Relaxed structures: GaAlP2

A uniaxial stress strained GaAlP2 along [010]. Positive strain is tensile. Indices refer to the conventional cell of the ordered crystal (Cm). On the hexagonal axes of the simpler crystal in which Al and Ga aren't told apart, [010] is of the type <11-20>. The atoms and the rest of the lattice relaxed, so that the only stress is the imposed one.

GaAlP2 (Cm), relaxed in PBEsol+D3 (SIESTA):
{"group": "Cm", "cell": {"a": 14.332, "b": 3.847, "c": 9.199, "beta": 105.93}, "sites": [["Al", "2a", 0.1108, 0.5, 0.7222], ["Al", "2a", 0.2225, 0, 0.4443], ["Al", "2a", 0.3891, 0.5, 0.7783], ["Ga", "2a", 0.0554, 0.5, 0.1112], ["Ga", "2a", 0.2773, 0, 0.0558], ["Ga", "2a", 0.4444, 0.5, 0.3886], ["P", "2a", 0.0979, 0, 0.5688], ["P", "2a", 0.1529, 0, 0.1803], ["P", "2a", 0.2643, 0.5, 0.9025], ["P", "2a", 0.3201, 0.5, 0.5134], ["P", "2a", 0.4307, 0, 0.2354], ["P", "2a", 0.4865, 0, 0.847]]}

GaAlP2 (Cm), -1.2% uniaxial strain along [010], relaxed in r2SCAN (VASP):
{"group": "Cm", "cell": {"a": 14.362, "b": 3.807, "c": 9.228, "beta": 105.73}, "sites": [["Al", "2a", 0.1109, 0.5, 0.7221], ["Al", "2a", 0.2225, 0, 0.4443], ["Al", "2a", 0.3893, 0.5, 0.7786], ["Ga", "2a", 0.0552, 0.5, 0.1115], ["Ga", "2a", 0.2771, 0, 0.0558], ["Ga", "2a", 0.4443, 0.5, 0.3885], ["P", "2a", 0.0973, 0, 0.5675], ["P", "2a", 0.1535, 0, 0.1814], ["P", "2a", 0.2638, 0.5, 0.9013], ["P", "2a", 0.3208, 0.5, 0.5147], ["P", "2a", 0.4301, 0, 0.2343], ["P", "2a", 0.4873, 0, 0.8481]]}

GaAlP2 (Cm), -1.2% uniaxial strain along [010], relaxed in PBEsol (ABINIT):
{"group": "Cm", "cell": {"a": 14.356, "b": 3.806, "c": 9.228, "beta": 105.68}, "sites": [["Al", "2a", 0.1109, 0.5, 0.7221], ["Al", "2a", 0.2225, 0, 0.4441], ["Al", "2a", 0.3893, 0.5, 0.7786], ["Ga", "2a", 0.0553, 0.5, 0.1117], ["Ga", "2a", 0.2772, 0, 0.0559], ["Ga", "2a", 0.4442, 0.5, 0.3881], ["P", "2a", 0.0969, 0, 0.5668], ["P", "2a", 0.1534, 0, 0.1809], ["P", "2a", 0.2638, 0.5, 0.9019], ["P", "2a", 0.3211, 0.5, 0.5146], ["P", "2a", 0.43, 0, 0.2342], ["P", "2a", 0.4876, 0, 0.849]]}

GaAlP2 (Cm), -1.2% uniaxial strain along [010], relaxed in PBEsol+D3 (SIESTA):
{"group": "Cm", "cell": {"a": 14.365, "b": 3.799, "c": 9.226, "beta": 105.81}, "sites": [["Al", "2a", 0.1106, 0.5, 0.7222], ["Al", "2a", 0.2224, 0, 0.4446], ["Al", "2a", 0.389, 0.5, 0.7787], ["Ga", "2a", 0.0553, 0.5, 0.1117], ["Ga", "2a", 0.2771, 0, 0.0558], ["Ga", "2a", 0.4441, 0.5, 0.3885], ["P", "2a", 0.0972, 0, 0.5671], ["P", "2a", 0.1538, 0, 0.1815], ["P", "2a", 0.2637, 0.5, 0.9009], ["P", "2a", 0.3211, 0.5, 0.5147], ["P", "2a", 0.4302, 0, 0.2339], ["P", "2a", 0.4875, 0, 0.8484]]}

GaAlP2 (Cm), +1.2% uniaxial strain along [010], relaxed in r2SCAN (VASP):
{"group": "Cm", "cell": {"a": 14.3, "b": 3.9, "c": 9.178, "beta": 105.94}, "sites": [["Al", "2a", 0.1114, 0.5, 0.7221], ["Al", "2a", 0.2227, 0, 0.4439], ["Al", "2a", 0.3893, 0.5, 0.778], ["Ga", "2a", 0.0553, 0.5, 0.1107], ["Ga", "2a", 0.2775, 0, 0.0559], ["Ga", "2a", 0.4447, 0.5, 0.3886], ["P", "2a", 0.0984, 0, 0.5705], ["P", "2a", 0.152, 0, 0.1793], ["P", "2a", 0.2648, 0.5, 0.904], ["P", "2a", 0.3191, 0.5, 0.5124], ["P", "2a", 0.4311, 0, 0.237], ["P", "2a", 0.4856, 0, 0.8456]]}

GaAlP2 (Cm), +1.2% uniaxial strain along [010], relaxed in PBEsol (ABINIT):
{"group": "Cm", "cell": {"a": 14.29, "b": 3.898, "c": 9.175, "beta": 105.91}, "sites": [["Al", "2a", 0.1114, 0.5, 0.7222], ["Al", "2a", 0.2226, 0, 0.4436], ["Al", "2a", 0.3894, 0.5, 0.778], ["Ga", "2a", 0.0554, 0.5, 0.1109], ["Ga", "2a", 0.2776, 0, 0.056], ["Ga", "2a", 0.4447, 0.5, 0.3883], ["P", "2a", 0.0981, 0, 0.5701], ["P", "2a", 0.1518, 0, 0.1787], ["P", "2a", 0.2649, 0.5, 0.9048], ["P", "2a", 0.3194, 0.5, 0.5121], ["P", "2a", 0.4311, 0, 0.237], ["P", "2a", 0.4858, 0, 0.8463]]}

GaAlP2 (Cm), +1.2% uniaxial strain along [010], relaxed in PBEsol+D3 (SIESTA):
{"group": "Cm", "cell": {"a": 14.301, "b": 3.891, "c": 9.173, "beta": 106.04}, "sites": [["Al", "2a", 0.1111, 0.5, 0.7223], ["Al", "2a", 0.2226, 0, 0.444], ["Al", "2a", 0.3891, 0.5, 0.778], ["Ga", "2a", 0.0554, 0.5, 0.1108], ["Ga", "2a", 0.2775, 0, 0.0559], ["Ga", "2a", 0.4448, 0.5, 0.3887], ["P", "2a", 0.0985, 0, 0.5705], ["P", "2a", 0.1521, 0, 0.1792], ["P", "2a", 0.2648, 0.5, 0.904], ["P", "2a", 0.3193, 0.5, 0.5121], ["P", "2a", 0.4312, 0, 0.2369], ["P", "2a", 0.4856, 0, 0.8456]]}

GaAlP2 (Cm), +2.4% uniaxial strain along [010], relaxed in r2SCAN (VASP):
{"group": "Cm", "cell": {"a": 14.268, "b": 3.946, "c": 9.153, "beta": 106.05}, "sites": [["Al", "2a", 0.1116, 0.5, 0.7223], ["Al", "2a", 0.2227, 0, 0.4435], ["Al", "2a", 0.3893, 0.5, 0.7776], ["Ga", "2a", 0.0553, 0.5, 0.1102], ["Ga", "2a", 0.2778, 0, 0.056], ["Ga", "2a", 0.445, 0.5, 0.3888], ["P", "2a", 0.099, 0, 0.5722], ["P", "2a", 0.1513, 0, 0.1781], ["P", "2a", 0.2653, 0.5, 0.9054], ["P", "2a", 0.3183, 0.5, 0.5112], ["P", "2a", 0.4317, 0, 0.2384], ["P", "2a", 0.4847, 0, 0.8442]]}

GaAlP2 (Cm), +2.4% uniaxial strain along [010], relaxed in PBEsol (ABINIT):
{"group": "Cm", "cell": {"a": 14.256, "b": 3.944, "c": 9.147, "beta": 106.02}, "sites": [["Al", "2a", 0.1117, 0.5, 0.7223], ["Al", "2a", 0.2227, 0, 0.4432], ["Al", "2a", 0.3894, 0.5, 0.7776], ["Ga", "2a", 0.0553, 0.5, 0.1104], ["Ga", "2a", 0.2779, 0, 0.0562], ["Ga", "2a", 0.445, 0.5, 0.3885], ["P", "2a", 0.0987, 0, 0.5719], ["P", "2a", 0.1509, 0, 0.1775], ["P", "2a", 0.2655, 0.5, 0.9064], ["P", "2a", 0.3184, 0.5, 0.5108], ["P", "2a", 0.4316, 0, 0.2385], ["P", "2a", 0.4848, 0, 0.8448]]}

GaAlP2 (Cm), +2.4% uniaxial strain along [010], relaxed in PBEsol+D3 (SIESTA):
{"group": "Cm", "cell": {"a": 14.267, "b": 3.937, "c": 9.146, "beta": 106.17}, "sites": [["Al", "2a", 0.1114, 0.5, 0.7225], ["Al", "2a", 0.2227, 0, 0.4437], ["Al", "2a", 0.3891, 0.5, 0.7775], ["Ga", "2a", 0.0554, 0.5, 0.1103], ["Ga", "2a", 0.2777, 0, 0.0561], ["Ga", "2a", 0.4451, 0.5, 0.3889], ["P", "2a", 0.0992, 0, 0.5723], ["P", "2a", 0.1512, 0, 0.1779], ["P", "2a", 0.2654, 0.5, 0.9056], ["P", "2a", 0.3184, 0.5, 0.5107], ["P", "2a", 0.4318, 0, 0.2384], ["P", "2a", 0.4846, 0, 0.8441]]}

GaAlP2 (Cm), +2.4% uniaxial strain along [010], other dimensions held, relaxed in r2SCAN (VASP):
{"group": "Cm", "cell": {"a": 14.345, "b": 3.946, "c": 9.206, "beta": 105.83}, "sites": [["Al", "2a", 0.1115, 0.5, 0.7221], ["Al", "2a", 0.2227, 0, 0.4436], ["Al", "2a", 0.3894, 0.5, 0.7777], ["Ga", "2a", 0.0554, 0.5, 0.1105], ["Ga", "2a", 0.2778, 0, 0.0558], ["Ga", "2a", 0.4449, 0.5, 0.3887], ["P", "2a", 0.0986, 0, 0.5713], ["P", "2a", 0.1516, 0, 0.1789], ["P", "2a", 0.2649, 0.5, 0.9046], ["P", "2a", 0.3186, 0.5, 0.512], ["P", "2a", 0.4313, 0, 0.2377], ["P", "2a", 0.4852, 0, 0.845]]}

GaAlP2 (Cm), +2.4% uniaxial strain along [010], other dimensions held, relaxed in PBEsol (ABINIT):
{"group": "Cm", "cell": {"a": 14.327, "b": 3.944, "c": 9.201, "beta": 105.83}, "sites": [["Al", "2a", 0.1116, 0.5, 0.7222], ["Al", "2a", 0.2227, 0, 0.4433], ["Al", "2a", 0.3895, 0.5, 0.7778], ["Ga", "2a", 0.0554, 0.5, 0.1106], ["Ga", "2a", 0.2778, 0, 0.056], ["Ga", "2a", 0.4449, 0.5, 0.3884], ["P", "2a", 0.0983, 0, 0.571], ["P", "2a", 0.1513, 0, 0.1782], ["P", "2a", 0.2651, 0.5, 0.9055], ["P", "2a", 0.3188, 0.5, 0.5116], ["P", "2a", 0.4313, 0, 0.2378], ["P", "2a", 0.4852, 0, 0.8456]]}

GaAlP2 (Cm), +2.4% uniaxial strain along [010], other dimensions held, relaxed in PBEsol+D3 (SIESTA):
{"group": "Cm", "cell": {"a": 14.342, "b": 3.937, "c": 9.194, "beta": 105.89}, "sites": [["Al", "2a", 0.1114, 0.5, 0.7223], ["Al", "2a", 0.2227, 0, 0.4438], ["Al", "2a", 0.3893, 0.5, 0.7778], ["Ga", "2a", 0.0555, 0.5, 0.1105], ["Ga", "2a", 0.2777, 0, 0.0559], ["Ga", "2a", 0.445, 0.5, 0.3888], ["P", "2a", 0.0987, 0, 0.5714], ["P", "2a", 0.1517, 0, 0.1787], ["P", "2a", 0.265, 0.5, 0.9047], ["P", "2a", 0.3187, 0.5, 0.5117], ["P", "2a", 0.4314, 0, 0.2376], ["P", "2a", 0.4851, 0, 0.845]]}
